Crystal record: NiZnSn2 (P-3m1)

The starting structure is that of SnCu (P6_3/mmc), with Cu replaced by equal parts of Ni and Zn in one ordered arrangement.

The geometry is from PBE (our DFT code, 420 eV cutoff) under symmetry constraints. Values from the machine-learned potential SevenNet-l3i5, r2SCAN (our DFT code) and PBEsol (VASP) follow a separate relaxation.

Computing times, on virtual CPUs of a shared Intel Xeon (Granite Rapids) server
Method | k-points | One run
PBE (our DFT code) | 10×10×7 | 34 s on 1 CPU
PBEsol (VASP) | 10×10×7 | not given
r2SCAN (our DFT code) | 10×10×7 | 46 s on 1 CPU
SevenNet-l3i5 | n/a | under 1 s on 1 CPU
One run is the wall time to compute the 4-atom cell from scratch, at fixed geometry with those k-points, plus any analysis of its bands, orbitals and charges, which differs between methods.

The density of states is a broadened average over interpolated bands, and can be 20% or more from the value at the Fermi level itself. The properties listed below are for a state with no moment on Ni.

{"space_group": "P-3m1 (No. 164)", "abc_angstrom": [4.241, 4.241, 5.071], "angles": [90, 90, 120], "sites": [["Ni", "1b", 0, 0, 0.5], ["Zn", "1a", 0, 0, 0], ["Sn", "2d", 0.3333, 0.6667, 0.2929]]}

Formation energy (eV/atom): PBE gives −0.141, SevenNet-l3i5 gives −0.180, r2SCAN gives −0.115, PBEsol gives −0.198
Volume per atom (Å³): PBE gives 19.75, SevenNet-l3i5 gives 19.97, r2SCAN gives 19.00, PBEsol gives 18.68
Bulk modulus (GPa): PBE gives 73, SevenNet-l3i5 gives 64, r2SCAN gives 85, PBEsol gives 88
Density of states at E_F (states/eV per atom): PBE gives 0.42, r2SCAN gives 0.37, PBEsol gives 0.38
Shear modulus (GPa): PBE gives 33, SevenNet-l3i5 gives 22, r2SCAN gives 40, PBEsol gives 40
Debye temperature from elasticity (K): PBE gives 258, SevenNet-l3i5 gives 210, r2SCAN gives 280, PBEsol gives 280
Highest phonon at Γ (cm⁻¹): PBE gives 214, SevenNet-l3i5 gives 211, r2SCAN gives 227, PBEsol gives 236

It has no band gap in PBE, and the states at the Fermi level are mainly Sn p and Ni d.

At 0 K, PBE finds no imaginary vibration at the zone centre.